Relaxed structures: NbSiC2

The amount of N in NbSiC2 was varied, by putting it in place of one C atom (site 1 of 6) in cells of 36 and 12 atoms. In each cell the atoms and the lattice relaxed.

N substituting for C (site 1 of 6) in NbSiC2 (P3m1), 5.56% N, relaxed in r2SCAN (VASP):
{"group": "P31m", "cell": {"a": 5.553, "c": 16.476}, "sites": [["C", "1a", 0, 0, 0.6097], ["C", "2b", "1/3", "2/3", 0.1279], ["C", "2b", "1/3", "2/3", 0.6095], ["C", "3c", 0, 0.3308, 0.9445], ["C", "3c", 0, 0.3334, 0.3104], ["C", "3c", 0, 0.6665, 0.7941], ["C", "3c", 0, 0.6667, 0.4603], ["N", "1a", 0, 0, 0.1265], ["Nb", "1a", 0, 0, 0.0026], ["Nb", "2b", "1/3", "2/3", 0.0012], ["Nb", "3c", 0, 0.3298, 0.1776], ["Nb", "3c", 0, 0.6664, 0.6631], ["Si", "1a", 0, 0, 0.495], ["Si", "2b", "1/3", "2/3", 0.4949], ["Si", "3c", 0, 0.3332, 0.828], ["Si", "3c", 0, 0.6665, 0.3421]]}

N substituting for C (site 1 of 6) in NbSiC2 (P3m1), 5.56% N, relaxed in PBE (Quantum ESPRESSO):
{"group": "P31m", "cell": {"a": 5.564, "c": 16.552}, "sites": [["C", "1a", 0, 0, 0.6097], ["C", "2b", "1/3", "2/3", 0.1282], ["C", "2b", "1/3", "2/3", 0.6094], ["C", "3c", 0, 0.3311, 0.9446], ["C", "3c", 0, 0.3335, 0.31], ["C", "3c", 0, 0.6666, 0.7939], ["C", "3c", 0, 0.6667, 0.4602], ["N", "1a", 0, 0, 0.1263], ["Nb", "1a", 0, 0, 0.003], ["Nb", "2b", "1/3", "2/3", 0.0017], ["Nb", "3c", 0, 0.3294, 0.1776], ["Nb", "3c", 0, 0.6664, 0.6635], ["Si", "1a", 0, 0, 0.4947], ["Si", "2b", "1/3", "2/3", 0.4947], ["Si", "3c", 0, 0.3333, 0.8281], ["Si", "3c", 0, 0.6667, 0.3419]]}

N substituting for C (site 1 of 6) in NbSiC2 (P3m1), 16.7% N, relaxed in r2SCAN (VASP):
12
Lattice="-1.5914 2.7564 0 -1.5914 -2.7564 0 0 0 16.5532" pbc="T T T"
C -1.591 0.919 0.944
Si -1.591 0.919 2.842
C -1.591 -0.919 3.414
Nb -1.591 -0.919 5.565
C 0 0 6.47
Si 0 0 8.36
C -1.591 -0.919 8.929
Si -1.591 -0.919 10.881
C -1.591 0.919 11.408
Nb -1.591 0.919 13.581
N 0 0 14.494
Nb 0 0 16.507

N substituting for C (site 1 of 6) in NbSiC2 (P3m1), 16.7% N, relaxed in PBE (Quantum ESPRESSO):
12
Lattice="-1.5953 2.7631 0 -1.5953 -2.7631 0 0 0 16.6233" pbc="T T T"
C -1.595 0.921 0.944
Si -1.595 0.921 2.853
C -1.595 -0.921 3.43
Nb -1.595 -0.921 5.582
C 0 0 6.497
Si 0 0 8.4
C -1.595 -0.921 8.969
Si -1.595 -0.921 10.93
C -1.595 0.921 11.465
Nb -1.595 0.921 13.643
N 0 0 14.551
Nb 0 0 16.569
